Relaxed structures: Sn2Sb2Se5

Films of Sn2Sb2Se5 with (010) faces were cut to different thicknesses. Each has the bulk's composition, and bare surfaces. Indices refer to the conventional cell of the ordered crystal (Cm). The in-plane lattice was held at the bulk's, and all atoms relaxed.

Sn2Sb2Se5 (Cm), relaxed in PBE (GPAW):
{"group": "Cm", "cell": {"a": 13.289, "b": 5.9, "c": 9.426, "beta": 134.51}, "sites": [["Sb", "2a", 0.1155, 0, 0.4253], ["Sb", "2a", 0.406, 0.5, 0.5925], ["Se", "2a", 0.005, 0, 0.9993], ["Se", "2a", 0.1091, 0.5, 0.4048], ["Se", "2a", 0.189, 0, 0.7743], ["Se", "2a", 0.3051, 0.5, 0.2206], ["Se", "2a", 0.3851, 0, 0.5813], ["Sn", "2a", 0.0018, 0.5, 0.0182], ["Sn", "2a", 0.2834, 0, 0.1837]]}

Sn2Sb2Se5 (Cm), relaxed in WC (SIESTA):
{"group": "Cm", "cell": {"a": 13.122, "b": 5.872, "c": 9.287, "beta": 134.69}, "sites": [["Sb", "2a", 0.1113, 0, 0.4158], ["Sb", "2a", 0.4052, 0.5, 0.5944], ["Se", "2a", 0.0012, 0, 0.001], ["Se", "2a", 0.1086, 0.5, 0.4107], ["Se", "2a", 0.1928, 0, 0.7832], ["Se", "2a", 0.3052, 0.5, 0.2143], ["Se", "2a", 0.3923, 0, 0.5894], ["Sn", "2a", 0.2863, 0, 0.181], ["Sn", "2a", 0.497, 0, 0.0104]]}

The (010) surface of Sn2Sb2Se5 (Cm), 5.9 Å film, relaxed in PBE (GPAW):
18
Lattice="9.477 0.001 0 -0.108 9.4252 0 0 0 15.9539" pbc="T T F"
Se 6.486 8.618 6.299
Sn 9.244 9.343 6.498
Sb 5.645 1.681 6.644
Se 8.549 2.908 6.607
Sn 7.369 5.605 6.604
Se 2.997 0.935 6.656
Se 0.992 6.621 6.721
Se 4.677 4.829 6.766
Sb 3.718 7.533 6.777
Se 9.47 0.117 9.188
Se 5.785 1.909 9.233
Sb 8.511 2.82 9.177
Se 7.681 5.648 9.298
Sb 0.852 6.393 9.31
Se 3.756 7.62 9.346
Sn 2.685 0.892 9.35
Sn 4.559 4.63 9.456
Se 1.802 3.905 9.655

The (010) surface of Sn2Sb2Se5 (Cm), 5.9 Å film, relaxed in WC (SIESTA):
18
Lattice="9.3288 0.025 0 -0.0824 9.2869 0 0 0 15.9539" pbc="T T F"
Se 6.392 8.472 6.241
Sn 9.191 9.205 6.504
Se 2.888 0.948 6.646
Sb 5.616 1.778 6.622
Sn 7.261 5.6 6.583
Se 8.432 2.859 6.674
Se 4.58 4.695 6.749
Se 0.961 6.441 6.727
Sb 3.702 7.497 6.672
Se 9.286 0.064 9.205
Se 5.666 1.81 9.227
Sb 8.408 2.866 9.282
Se 7.511 5.604 9.308
Sb 0.91 6.409 9.332
Se 3.727 7.49 9.28
Sn 2.638 0.944 9.37
Sn 4.567 4.549 9.45
Se 1.769 3.816 9.713

The (010) surface of Sn2Sb2Se5 (Cm), 8.9 Å film, relaxed in PBE (GPAW):
27
Lattice="9.477 0.001 0 -0.108 9.4252 0 0 0 18.9078" pbc="T T F"
Se 6.413 8.674 6.366
Se 2.878 0.821 6.585
Se 8.262 2.841 6.623
Se 4.709 4.952 6.639
Sn 7.374 5.522 6.587
Se 1.026 6.637 6.632
Sb 3.72 7.607 6.623
Sn 0.129 9.215 6.602
Sb 5.804 1.692 6.682
Se 9.445 0.025 9.454
Sn 2.709 0.993 9.454
Se 5.678 1.979 9.454
Sb 8.534 2.884 9.454
Se 1.721 3.855 9.454
Sn 4.505 4.706 9.454
Se 7.615 5.608 9.454
Sb 0.949 6.456 9.454
Se 3.715 7.653 9.454
Sb 5.804 1.692 12.226
Se 2.878 0.821 12.323
Se 8.262 2.841 12.285
Se 4.709 4.952 12.269
Sn 7.374 5.522 12.32
Se 1.026 6.637 12.275
Sb 3.72 7.607 12.285
Sn 0.129 9.215 12.305
Se 6.413 8.674 12.542

The (010) surface of Sn2Sb2Se5 (Cm), 8.9 Å film, relaxed in WC (SIESTA):
27
Lattice="9.3288 0.025 0 -0.0824 9.2869 0 0 0 18.9078" pbc="T T F"
Se 6.451 8.531 6.26
Se 2.946 0.812 6.612
Sb 5.659 1.833 6.593
Se 8.288 2.866 6.628
Se 4.659 4.652 6.605
Sn 7.242 5.547 6.593
Se 0.97 6.572 6.623
Sb 3.576 7.492 6.619
Sn 9.133 9.221 6.618
Se 9.318 0.039 9.454
Sn 2.728 0.983 9.454
Se 5.686 1.747 9.454
Sb 8.396 2.897 9.454
Se 1.781 3.761 9.454
Sn 4.544 4.515 9.454
Se 7.479 5.652 9.454
Sb 0.994 6.426 9.454
Se 3.752 7.473 9.454
Se 2.946 0.812 12.296
Sb 5.659 1.833 12.315
Se 8.288 2.866 12.28
Se 4.659 4.652 12.303
Sn 7.242 5.547 12.315
Se 0.97 6.572 12.285
Sb 3.576 7.492 12.289
Sn 9.133 9.221 12.29
Se 6.451 8.531 12.647

The (010) surface of Sn2Sb2Se5 (Cm), 11.8 Å film, relaxed in PBE (GPAW):
36
Lattice="9.477 0.001 0 -0.108 9.4252 0 0 0 21.8616" pbc="T T F"
Se 6.481 8.615 6.16
Sn 9.241 9.341 6.345
Se 3.004 0.914 6.44
Se 8.533 2.906 6.446
Sn 7.366 5.594 6.443
Sb 5.629 1.678 6.489
Se 4.692 4.826 6.551
Se 0.983 6.646 6.552
Sb 3.715 7.534 6.619
Se 0.008 0.116 9.046
Sb 8.529 2.829 9.025
Se 5.773 1.926 9.096
Sn 2.711 0.909 9.175
Se 7.679 5.649 9.161
Sb 0.859 6.387 9.154
Se 3.747 7.624 9.208
Sn 4.55 4.626 9.265
Se 1.801 3.888 9.387
Se 6.485 8.601 12.474
Sn 9.235 9.339 12.597
Se 2.995 0.936 12.7
Sb 5.651 1.675 12.708
Se 8.54 2.912 12.653
Sn 7.395 5.622 12.686
Se 4.693 4.829 12.815
Se 0.98 6.638 12.765
Sb 3.737 7.541 12.836
Sb 8.508 2.822 15.243
Se 0.007 0.113 15.311
Se 5.776 1.934 15.31
Sn 2.681 0.881 15.419
Se 7.688 5.627 15.421
Sb 0.837 6.39 15.373
Se 3.74 7.618 15.416
Sn 4.556 4.628 15.516
Se 1.796 3.902 15.702

The (010) surface of Sn2Sb2Se5 (Cm), 11.8 Å film, relaxed in WC (SIESTA):
36
Lattice="9.3288 0.025 0 -0.0824 9.2869 0 0 0 21.8616" pbc="T T F"
Se 6.4 8.471 6.271
Se 2.898 0.896 6.519
Sn 9.194 9.209 6.511
Sb 5.599 1.789 6.624
Se 8.396 2.851 6.636
Se 4.611 4.68 6.613
Sn 7.248 5.597 6.564
Se 0.967 6.462 6.687
Sb 3.698 7.502 6.665
Se 9.303 0.061 9.247
Sn 2.659 0.99 9.313
Se 5.658 1.811 9.271
Sb 8.424 2.873 9.272
Se 7.495 5.587 9.337
Sb 0.928 6.42 9.32
Se 3.705 7.492 9.325
Sn 4.555 4.548 9.372
Se 1.766 3.811 9.63
Se 6.389 8.466 12.232
Se 2.871 0.931 12.524
Sb 5.634 1.789 12.542
Se 8.411 2.861 12.536
Sn 7.282 5.646 12.548
Sn 9.178 9.204 12.49
Se 4.598 4.692 12.615
Se 0.953 6.442 12.591
Sb 3.718 7.504 12.59
Se 9.317 0.049 15.248
Se 5.672 1.831 15.175
Sb 8.404 2.871 15.197
Sb 0.893 6.42 15.237
Se 3.691 7.482 15.226
Sn 2.624 0.941 15.297
Se 7.521 5.552 15.342
Sn 4.571 4.553 15.351
Se 1.777 3.815 15.591
